Computed properties of La3Si2C2 (I4/mmm)

This crystal was modelled from U3Si2C2 (I4/mmm) by replacing U by La.

How was it computed?
Our DFT code relaxed the cell in PBEsol, with our DFT code's soft PAW datasets, plane waves to 420 eV, Gaussian smearing of 0.1 eV. A copy was also relaxed with the hybrid HSE06 (our DFT code), the machine-learned potential SevenNet-l3i5 and mBEEF (VASP).

Computing times, on virtual CPUs of a shared AMD EPYC server
Method | k-points | One run
PBEsol (our DFT code) | 9×9×9 | 33 s on 1 CPU
mBEEF (VASP) | 9×9×9 | not given
r2SCAN (our DFT code) | 9×9×9 | 24 s on 1 CPU
HSE06 (our DFT code) | 7×7×7 | 3.9 min on 4 CPUs
HISS (our DFT code) | 7×7×7 | 3.8 min on 8 CPUs
SevenNet-l3i5 | n/a | under 1 s on 1 CPU
One run is the wall time to compute the 7-atom cell from scratch, at fixed geometry with those k-points, plus any analysis of its bands, orbitals and charges, which differs between methods.

The formation energy's elemental references include diamond-cubic C. HSE06 tends to make a metal's bands too wide and its moments too large, so a GGA is often nearer to measurement. mBEEF is a meta-GGA that was fitted to molecules, solids and adsorption together. The density of states is a broadened average over interpolated bands, and can be 20% or more from the value at the Fermi level itself.

Where are the atoms?
The crystal is tetragonal (I4/mmm). Its primitive cell in extended XYZ format, in Å:
7
Lattice="0 -3.8199 0 -3.8199 0 0 1.91 -1.91 -9.9288" pbc="T T T"
C 0 -3.82 -6.193
C -1.91 -1.91 -3.736
Si 0 -3.82 -8.022
Si -1.91 -1.91 -1.907
La 0 -3.82 -3.647
La -1.91 -1.91 -6.282
La 0 0 0

What does the calculation predict?
Formation energy (eV/atom): PBEsol gives −0.340, HSE06 gives −0.369, SevenNet-l3i5 gives −0.403, mBEEF gives −0.387
Volume per atom (Å³): PBEsol gives 20.70, HSE06 gives 21.47, SevenNet-l3i5 gives 21.21, mBEEF gives 21.30
Bulk modulus (GPa): PBEsol gives 79, SevenNet-l3i5 gives 70
Density of states at E_F (states/eV per atom): PBEsol gives 0.70, HSE06 gives 0.56, mBEEF gives 0.65
Shear modulus (GPa): PBEsol gives 37, SevenNet-l3i5 gives 34
Debye temperature from elasticity (K): PBEsol gives 309, SevenNet-l3i5 gives 297

It has no band gap in PBEsol, and the states at the Fermi level are mainly La d and C p. It has none in HSE06 or HISS either.

What is known of its stability?
At 0 K, PBEsol finds no imaginary vibration at the zone centre.